Relaxed structures: Ag2GeSSe2

In Ag2GeSSe2, one Ge atom in 6 was replaced by Si, In or Sb. All runs used one cell of 36 atoms, in which the atoms and the lattice relaxed.

Si substituting for Ge in Ag2GeSSe2 (Cmc21), 1 in 6, relaxed in r2SCAN:
36
Lattice="-6.1251 -3.5977 6.5583 6.1251 -3.5977 6.5583 0 7.2446 6.5847" pbc="T T T"
Ge 0 2.489 3.138
Ag -1.748 -1.116 3.304
Ag 1.748 -1.116 3.304
S 0 2.643 5.505
Se -1.979 -1.419 5.902
Se 1.979 -1.419 5.902
Ge 0 -2.502 6.43
Ge 0 4.748 6.435
Ag -4.456 -2.496 6.533
Ag 4.456 -2.496 6.533
Ag -1.726 1.107 6.574
Ag 1.726 1.107 6.574
S 0 -2.672 8.825
S 0 4.62 8.804
Se -4.16 -2.197 9.128
Se 4.16 -2.197 9.128
Se -1.982 1.441 9.168
Se 1.982 1.441 9.168
Si 0 -4.678 9.708
Ge 0 2.51 9.712
Ag -1.75 -1.095 9.825
Ag 1.75 -1.095 9.825
Ag -4.423 2.551 9.836
Ag 4.423 2.551 9.836
S 0 -4.524 11.96
S 0 2.651 12.082
Se -1.986 -1.361 12.432
Se 1.986 -1.361 12.432
Se -4.154 2.231 12.436
Se 4.154 2.231 12.436
Ge 0 -2.428 12.949
Ag -1.746 1.144 13.167
Ag 1.746 1.144 13.167
S 0 -2.606 15.319
Se -1.899 1.508 15.765
Se 1.899 1.508 15.765

Si substituting for Ge in Ag2GeSSe2 (Cmc21), 1 in 6, relaxed in PBEsol:
36
Lattice="-6.0407 -3.5346 6.5455 6.0407 -3.5346 6.5455 0 7.1112 6.5682" pbc="T T T"
Ge 0 2.414 3.128
Ag -1.735 -1.156 3.315
Ag 1.735 -1.156 3.315
S 0 2.57 5.502
Se -1.988 -1.333 5.873
Se 1.988 -1.333 5.873
Ge 0 -2.429 6.411
Ge 0 4.69 6.421
Ag -4.39 -2.388 6.534
Ag 4.39 -2.388 6.534
Ag -1.713 1.146 6.577
Ag 1.713 1.146 6.577
S 0 -2.608 8.813
S 0 4.556 8.795
Se -4.071 -2.223 9.089
Se 4.071 -2.223 9.089
Se -1.989 1.345 9.134
Se 1.989 1.345 9.134
Si 0 -4.627 9.68
Ge 0 2.429 9.686
Ag -1.738 -1.146 9.827
Ag 1.738 -1.146 9.827
Ag -4.35 2.438 9.83
Ag 4.35 2.438 9.83
S 0 -4.466 11.933
S 0 2.576 12.061
Se -1.995 -1.277 12.392
Se 1.995 -1.277 12.392
Se -4.066 2.251 12.392
Se 4.066 2.251 12.392
Ge 0 -2.356 12.917
Ag -1.736 1.186 13.146
Ag 1.736 1.186 13.146
S 0 -2.542 15.293
Se -1.905 1.414 15.713
Se 1.905 1.414 15.713

Si substituting for Ge in Ag2GeSSe2 (Cmc21), 1 in 6, relaxed in HSE06:
36
Lattice="-6.2147 -3.6097 6.5473 6.2147 -3.6097 6.5473 0 7.2587 6.5681" pbc="T T T"
Ge 0 2.506 3.139
Ag -1.837 -1.13 3.275
Ag 1.837 -1.13 3.275
S 0 2.643 5.5
Se -1.969 -1.432 5.893
Se 1.969 -1.432 5.893
Ge 0 -2.521 6.431
Ge 0 4.745 6.429
Ag -4.441 -2.494 6.502
Ag 4.441 -2.494 6.502
Ag -1.815 1.123 6.543
Ag 1.815 1.123 6.543
S 0 -2.679 8.815
S 0 4.626 8.791
Se -4.255 -2.192 9.117
Se 4.255 -2.192 9.117
Se -1.973 1.446 9.155
Se 1.973 1.446 9.155
Si 0 -4.683 9.703
Ge 0 2.522 9.703
Ag -1.833 -1.117 9.798
Ag 1.833 -1.117 9.798
Ag -4.416 2.541 9.798
Ag 4.416 2.541 9.798
S 0 -4.549 11.956
S 0 2.649 12.066
Se -1.977 -1.382 12.42
Se 1.977 -1.382 12.42
Se -4.248 2.215 12.416
Se 4.248 2.215 12.416
Ge 0 -2.459 12.94
Ag -1.828 1.156 13.128
Ag 1.828 1.156 13.128
S 0 -2.616 15.303
Se -1.893 1.513 15.741
Se 1.893 1.513 15.741

In substituting for Ge in Ag2GeSSe2 (Cmc21), 1 in 6, relaxed in r2SCAN:
36
Lattice="-6.1232 -3.6561 6.6798 6.1232 -3.6561 6.6798 0 7.22 6.6304" pbc="T T T"
Ge 0 2.485 3.184
Ag -1.715 -1.127 3.286
Ag 1.715 -1.127 3.286
S 0 2.632 5.568
Se -1.971 -1.371 5.885
Se 1.971 -1.371 5.885
Ge 0 -2.435 6.522
Ge 0 4.736 6.479
Ag -4.262 -2.535 6.749
Ag 4.262 -2.535 6.749
Ag -1.771 1.132 6.664
Ag 1.771 1.132 6.664
S 0 -2.591 8.799
S 0 4.539 8.845
Se -1.956 1.335 9.269
Se 1.956 1.335 9.269
Se -4.125 -2.245 9.358
Se 4.125 -2.245 9.358
Ge 0 2.458 9.825
In 0 -4.887 9.881
Ag -4.351 2.45 10.025
Ag 4.351 2.45 10.025
Ag -1.669 -1.153 10.052
Ag 1.669 -1.153 10.052
S 0 2.656 12.192
S 0 -4.721 12.461
Se -1.936 -1.485 12.63
Se 1.936 -1.485 12.63
Se -4.142 2.17 12.608
Se 4.142 2.17 12.608
Ge 0 -2.627 13.265
Ag -1.663 1.066 13.288
Ag 1.663 1.066 13.288
S 0 -2.709 15.639
Se -2.156 1.203 15.844
Se 2.156 1.203 15.844

In substituting for Ge in Ag2GeSSe2 (Cmc21), 1 in 6, relaxed in PBEsol:
36
Lattice="-6.0439 -3.5928 6.6508 6.0439 -3.5928 6.6508 0 7.0981 6.6032" pbc="T T T"
Ge 0 2.412 3.165
Ag -1.69 -1.16 3.299
Ag 1.69 -1.16 3.299
S 0 2.566 5.554
Se -1.978 -1.299 5.854
Se 1.978 -1.299 5.854
Ge 0 4.689 6.449
Ge 0 -2.375 6.5
Ag -1.753 1.164 6.64
Ag 1.753 1.164 6.64
Ag -4.208 -2.434 6.735
Ag 4.208 -2.434 6.735
S 0 -2.533 8.788
S 0 4.486 8.82
Se -1.968 1.268 9.203
Se 1.968 1.268 9.203
Se -4.035 -2.267 9.303
Se 4.035 -2.267 9.303
In 0 -4.835 9.834
Ge 0 2.389 9.784
Ag -1.667 -1.173 10.004
Ag 1.667 -1.173 10.004
Ag -4.292 2.353 9.996
Ag 4.292 2.353 9.996
S 0 2.58 12.16
S 0 -4.658 12.408
Se -1.945 -1.401 12.547
Se 1.945 -1.401 12.547
Se -4.05 2.195 12.542
Se 4.05 2.195 12.542
Ge 0 -2.546 13.199
Ag -1.661 1.097 13.245
Ag 1.661 1.097 13.245
S 0 -2.639 15.579
Se -2.155 1.135 15.765
Se 2.155 1.135 15.765

Sb substituting for Ge in Ag2GeSSe2 (Cmc21), 1 in 6, relaxed in r2SCAN:
36
Lattice="-6.1099 -3.6984 6.8495 6.1099 -3.6984 6.8495 0 7.0172 6.6457" pbc="T T T"
Ag -1.91 -1.183 3.151
Ag 1.91 -1.183 3.151
Ge 0 2.417 3.242
S 0 2.476 5.637
Se -1.995 -1.414 5.795
Se 1.995 -1.414 5.795
Ge 0 -2.404 6.441
Ge 0 4.563 6.552
Ag -1.776 1.019 6.77
Ag 1.776 1.019 6.77
Ag -4.011 -2.602 7.044
Ag 4.011 -2.602 7.044
S 0 -2.571 8.683
S 0 4.388 8.924
Se -1.966 1.175 9.371
Se 1.966 1.175 9.371
Se -4.058 -2.29 9.647
Se 4.058 -2.29 9.647
Ge 0 2.292 9.905
Sb 0 -4.583 10.344
Ag -1.533 -1.266 10.321
Ag 1.533 -1.266 10.321
Ag -4.277 2.329 10.302
Ag 4.277 2.329 10.302
S 0 2.442 12.251
Se -1.884 -1.781 12.872
Se 1.884 -1.781 12.872
Se -4.088 1.904 12.862
Se 4.088 1.904 12.862
S 0 -5.09 13.122
Ag -1.57 0.779 13.43
Ag 1.57 0.779 13.43
Ge 0 -2.936 13.696
Se -1.896 0.988 16.048
Se 1.896 0.988 16.048
S 0 -2.845 16.052

Sb substituting for Ge in Ag2GeSSe2 (Cmc21), 1 in 6, relaxed in PBEsol:
36
Lattice="-6.0226 -3.6463 6.8151 6.0226 -3.6463 6.8151 0 6.8928 6.5985" pbc="T T T"
Ag -1.895 -1.232 3.168
Ag 1.895 -1.232 3.168
Ge 0 2.33 3.207
S 0 2.401 5.611
Se -2.012 -1.344 5.763
Se 2.012 -1.344 5.763
Ge 0 -2.329 6.403
Ge 0 4.507 6.507
Ag -1.766 1.052 6.73
Ag 1.766 1.052 6.73
Ag -3.958 -2.54 7.017
Ag 3.958 -2.54 7.017
S 0 -2.536 8.642
S 0 4.336 8.882
Se -1.975 1.099 9.292
Se 1.975 1.099 9.292
Se -3.952 -2.329 9.581
Se 3.952 -2.329 9.581
Ge 0 2.221 9.841
Ag -1.506 -1.305 10.232
Ag 1.506 -1.305 10.232
Ag -4.223 2.216 10.242
Ag 4.223 2.216 10.242
Sb 0 -4.504 10.349
S 0 2.374 12.194
Se -1.883 -1.697 12.757
Se 1.883 -1.697 12.757
Se -3.978 1.895 12.771
Se 3.978 1.895 12.771
S 0 -5.046 13.052
Ag -1.536 0.807 13.393
Ag 1.536 0.807 13.393
Ge 0 -2.868 13.605
S 0 -2.807 15.968
Se -1.873 0.9 15.966
Se 1.873 0.9 15.966
